Relaxed structures: Sc3Pd12Sb

One point defect at a time was put into Sc3Pd12Sb: Sc vacancy (site 2 of 2); Pd vacancy (site 2 of 5); Sb-on-Pd antisite (site 2 of 5). The perfect cell has 32 atoms. Its lattice was held, and the atoms relaxed.

A neutral Sc vacancy (site 2 of 2) in Sc3Pd12Sb (P4/mmm), 32-atom cell, relaxed in r2SCAN:
{"group": "I4mm", "cell": {"a": 5.64, "c": 31.808}, "sites": [["Pd", "4b", 0, 0.5, 0.1247], ["Pd", "4b", 0, 0.5, 0.2506], ["Pd", "4b", 0, 0.5, 0.3752], ["Pd", "4b", 0, 0.5, 0.4987], ["Pd", "8c", 0.2453, 0.2453, 0.9358], ["Pd", "8c", 0.2456, 0.2456, 0.8151], ["Pd", "8c", 0.2471, 0.2471, 0.1873], ["Pd", "8c", 0.249, 0.249, 0.5614], ["Sb", "2a", 0, 0, 0.259], ["Sb", "2a", 0, 0, 0.7487], ["Sc", "2a", 0, 0, 0.1222], ["Sc", "2a", 0, 0, 0.3764], ["Sc", "2a", 0, 0, 0.4953], ["Sc", "2a", 0, 0, 0.6252], ["Sc", "2a", 0, 0, 0.9999]]}

A neutral Sc vacancy (site 2 of 2) in Sc3Pd12Sb (P4/mmm), 32-atom cell, relaxed in PBEsol:
{"group": "I4mm", "cell": {"a": 5.597, "c": 31.55}, "sites": [["Pd", "4b", 0, 0.5, 0.1248], ["Pd", "4b", 0, 0.5, 0.2508], ["Pd", "4b", 0, 0.5, 0.3752], ["Pd", "4b", 0, 0.5, 0.4986], ["Pd", "8c", 0.2454, 0.2454, 0.9356], ["Pd", "8c", 0.2462, 0.2462, 0.8151], ["Pd", "8c", 0.2478, 0.2478, 0.1875], ["Pd", "8c", 0.2492, 0.2492, 0.5613], ["Sb", "2a", 0, 0, 0.257], ["Sb", "2a", 0, 0, 0.7497], ["Sc", "2a", 0, 0, 0.1225], ["Sc", "2a", 0, 0, 0.3766], ["Sc", "2a", 0, 0, 0.4957], ["Sc", "2a", 0, 0, 0.6246], ["Sc", "2a", 0, 0, 0.9997]]}

A neutral Pd vacancy (site 2 of 5) in Sc3Pd12Sb (P4/mmm), 32-atom cell, relaxed in r2SCAN:
{"group": "I4/mmm", "cell": {"a": 5.64, "c": 31.808}, "sites": [["Pd", "2a", 0, 0, 0], ["Pd", "4e", 0, 0, 0.1232], ["Pd", "4e", 0, 0, 0.25], ["Pd", "4e", 0, 0, 0.3773], ["Pd", "16m", 0.2479, 0.2479, 0.4397], ["Pd", "16m", 0.2499, 0.2499, 0.313], ["Sb", "4c", 0, 0.5, 0], ["Sc", "4d", 0, 0.5, 0.25], ["Sc", "8g", 0, 0.5, 0.1265]]}

A neutral Pd vacancy (site 2 of 5) in Sc3Pd12Sb (P4/mmm), 32-atom cell, relaxed in PBEsol:
{"group": "I4/mmm", "cell": {"a": 5.597, "c": 31.55}, "sites": [["Pd", "2a", 0, 0, 0], ["Pd", "4e", 0, 0, 0.1233], ["Pd", "4e", 0, 0, 0.25], ["Pd", "4e", 0, 0, 0.3772], ["Pd", "16m", 0.248, 0.248, 0.4395], ["Pd", "16m", 0.2499, 0.2499, 0.313], ["Sb", "4c", 0, 0.5, 0], ["Sc", "4d", 0, 0.5, 0.25], ["Sc", "8g", 0, 0.5, 0.1263]]}

A neutral Sb-on-Pd antisite (site 2 of 5) in Sc3Pd12Sb (P4/mmm), 32-atom cell, relaxed in r2SCAN:
{"group": "I4/mmm", "cell": {"a": 5.64, "c": 31.808}, "sites": [["Pd", "2a", 0, 0, 0], ["Pd", "4e", 0, 0, 0.1261], ["Pd", "4e", 0, 0, 0.2499], ["Pd", "4e", 0, 0, 0.374], ["Pd", "16m", 0.2491, 0.2491, 0.0645], ["Pd", "16m", 0.2499, 0.2499, 0.3118], ["Sb", "2b", 0, 0, 0.5], ["Sb", "4c", 0, 0.5, 0], ["Sc", "4d", 0, 0.5, 0.25], ["Sc", "8g", 0, 0.5, 0.1284]]}

A neutral Sb-on-Pd antisite (site 2 of 5) in Sc3Pd12Sb (P4/mmm), 32-atom cell, relaxed in PBEsol:
{"group": "I4/mmm", "cell": {"a": 5.597, "c": 31.55}, "sites": [["Pd", "2a", 0, 0, 0], ["Pd", "4e", 0, 0, 0.1261], ["Pd", "4e", 0, 0, 0.25], ["Pd", "4e", 0, 0, 0.3743], ["Pd", "16m", 0.2488, 0.2488, 0.0643], ["Pd", "16m", 0.2499, 0.2499, 0.3119], ["Sb", "2b", 0, 0, 0.5], ["Sb", "4c", 0, 0.5, 0], ["Sc", "4d", 0, 0.5, 0.25], ["Sc", "8g", 0, 0.5, 0.1283]]}
